Crystal record: ErZrCo2 (Fm-3m)

This crystal was derived from YZrCo2 (P4/mmm) by replacing Y by Er, then relaxing it anew from a structure of space group Fm-3m.

PBEsol: plane-wave DFT (our DFT code), gave the structure
HSE06: hybrid DFT (our DFT code), at the PBEsol geometry
PBEsol+U: plane-wave DFT (VASP; U = 6 eV on Er f), at the PBEsol geometry

Computing times, on virtual CPUs of a shared AMD EPYC server
Method | k-points | One run
PBEsol (our DFT code) | 10×10×10 | 63 s on 1 CPU
PBEsol+U (VASP) | 10×10×10 | not given
OFR2 (VASP) | 10×10×10 | not given
HSE06 (our DFT code) | 8×8×8 | 2.5 min on 8 CPUs
PBEsol+DMFT (w2dynamics) | 10×10×10 | not given
One run is the wall time to compute the 4-atom cell from scratch, at fixed geometry with those k-points, plus any analysis of its bands, orbitals and charges, which differs between methods. DMFT's k-points and times are for primitive cells, which can have fewer atoms, and one run covers its bands and all the iterations of its loop.

PBEsol: Without U the 4f levels lie too near the Fermi level. HSE06: An open 4f shell can settle in one of several states, which need not be the lowest. PBEsol+U: An open 4f shell can settle in one of several states. HSE06 tends to make a metal's bands too wide and its moments too large, so a GGA is often nearer to measurement. Bulk ErZrCo2 (Fm-3m) was computed with parallel spins. At its relaxed geometry under PBEsol, the lower of two antiparallel starts ends about 20 meV per magnetic atom higher, and no other order was tried. A review of the runs doubts the spin moment per atom from PBEsol+U (VASP), as the run may have ended in a false, metastable or unconverged electronic or spin state.

The crystal is cubic (Fm-3m). Its primitive cell in JSON:
{"lattice_angstrom": [[0.0, 3.1879, 3.1879], [3.1879, 0.0, 3.1879], [3.1879, 3.1879, 0.0]], "species": ["Co", "Co", "Er", "Zr"], "fractional": [[0.25, 0.25, 0.25], [0.75, 0.75, 0.75], [0.0, 0.0, 0.0], [0.5, 0.5, 0.5]]}

At 0 K, PBEsol finds no imaginary vibration at the zone centre. In PBEsol another structure, of space group P4/mmm, lies 54 meV/atom lower.

Property | Method and value
Formation energy (eV/atom) | PBEsol gives −0.190
Spin moment per atom (μB) | PBEsol gives 0.92, HSE06 gives 1.09, PBEsol+U gives 0.99
Volume per atom (Å³) | PBEsol gives 16.20
Bulk modulus (GPa) | PBEsol gives 121

It has no band gap in PBEsol, and the states at the Fermi level are mainly Er f and Co d. It has none in HSE06 either. All-electron LDA in the program FLEUR disagrees on the spin moment per atom, giving 0.00 μB. Dynamical mean-field theory (PBEsol+DMFT in w2dynamics; U = 7.3 eV and J = 0.88 eV on Co d; no 4f states) describes the paramagnet at 600 K. Such results depend on U and J. The paramagnet is a Fermi liquid. It has a mass enhancement of 1.7 and no large unscreened d moment.